Relaxed structures: Li2ZnSnS4

In Li2ZnSnS4, every Zn atom was replaced by Mg or Mn. Each began in the structure of Li2ZnSnS4, and the atoms and the lattice relaxed within its symmetry.

Li2ZnSnS4 (Pc), relaxed in PBEsol (GPAW):
{"group": "Pc", "cell": {"a": 6.361, "b": 6.701, "c": 10.184, "beta": 128.63}, "sites": [["Li", "2a", 0.0717, 0.3344, 0.6823], ["Li", "2a", 0.8174, 0.1627, 0.9273], ["S", "2a", 0.2005, 0.3269, 0.18], ["S", "2a", 0.4446, 0.167, 0.9374], ["S", "2a", 0.684, 0.3459, 0.6771], ["S", "2a", 0.9317, 0.1814, 0.4242], ["Sn", "2a", 0.3166, 0.1729, 0.4303], ["Zn", "2a", 0.565, 0.3256, 0.1786]]}

Li2MgSnS4 (Pc), relaxed in PBEsol (GPAW):
{"group": "Pc", "cell": {"a": 6.419, "b": 6.86, "c": 10.279, "beta": 128.48}, "sites": [["Li", "2a", 0.0717, 0.3302, 0.6827], ["Li", "2a", 0.8216, 0.1593, 0.9293], ["Mg", "2a", 0.5661, 0.329, 0.1771], ["S", "2a", 0.1886, 0.3315, 0.1828], ["S", "2a", 0.4394, 0.1592, 0.9282], ["S", "2a", 0.6848, 0.332, 0.6754], ["S", "2a", 0.9434, 0.1766, 0.4319], ["Sn", "2a", 0.3159, 0.1701, 0.4299]]}

Li2MgSnS4 (Pc), relaxed in r2SCAN+rVV10 (VASP):
{"group": "Pc", "cell": {"a": 6.424, "b": 6.846, "c": 10.253, "beta": 128.64}, "sites": [["Li", "2a", 0.0708, 0.3305, 0.6824], ["Li", "2a", 0.8206, 0.1602, 0.9293], ["Mg", "2a", 0.5661, 0.3301, 0.1776], ["S", "2a", 0.1893, 0.3316, 0.1823], ["S", "2a", 0.4397, 0.1606, 0.9283], ["S", "2a", 0.686, 0.3318, 0.6759], ["S", "2a", 0.9434, 0.1754, 0.4316], ["Sn", "2a", 0.3157, 0.1692, 0.4298]]}

Li2MnSnS4 (Pc), spin-polarized, relaxed in r2SCAN (VASP):
{"group": "Pc", "cell": {"a": 6.439, "b": 6.848, "c": 10.258, "beta": 128.74}, "sites": [["Li", "2a", 0.0713, 0.3313, 0.6826], ["Li", "2a", 0.8217, 0.1607, 0.9293], ["Mn", "2a", 0.5636, 0.3289, 0.1772], ["S", "2a", 0.193, 0.3312, 0.1823], ["S", "2a", 0.4414, 0.1599, 0.9311], ["S", "2a", 0.684, 0.3368, 0.6758], ["S", "2a", 0.9406, 0.1769, 0.4288], ["Sn", "2a", 0.3159, 0.1707, 0.4301]]}

Li2MnSnS4 (Pc), spin-polarized, relaxed in PBEsol (GPAW):
{"group": "Pc", "cell": {"a": 6.404, "b": 6.788, "c": 10.209, "beta": 128.69}, "sites": [["Li", "2a", 0.0717, 0.3328, 0.6829], ["Li", "2a", 0.8187, 0.161, 0.9278], ["Mn", "2a", 0.5643, 0.3283, 0.1783], ["S", "2a", 0.197, 0.3298, 0.1806], ["S", "2a", 0.4436, 0.1636, 0.9347], ["S", "2a", 0.684, 0.3417, 0.6766], ["S", "2a", 0.9357, 0.1796, 0.4262], ["Sn", "2a", 0.3165, 0.1714, 0.4301]]}

Li2MnSnS4 (Pc), spin-polarized, relaxed in r2SCAN+rVV10 (VASP):
{"group": "Pc", "cell": {"a": 6.419, "b": 6.814, "c": 10.215, "beta": 128.78}, "sites": [["Li", "2a", 0.0706, 0.3315, 0.6822], ["Li", "2a", 0.8197, 0.1609, 0.9289], ["Mn", "2a", 0.5647, 0.3298, 0.1779], ["S", "2a", 0.192, 0.3316, 0.1811], ["S", "2a", 0.4417, 0.1621, 0.9307], ["S", "2a", 0.6865, 0.3358, 0.6769], ["S", "2a", 0.9404, 0.1761, 0.4294], ["Sn", "2a", 0.316, 0.1699, 0.43]]}
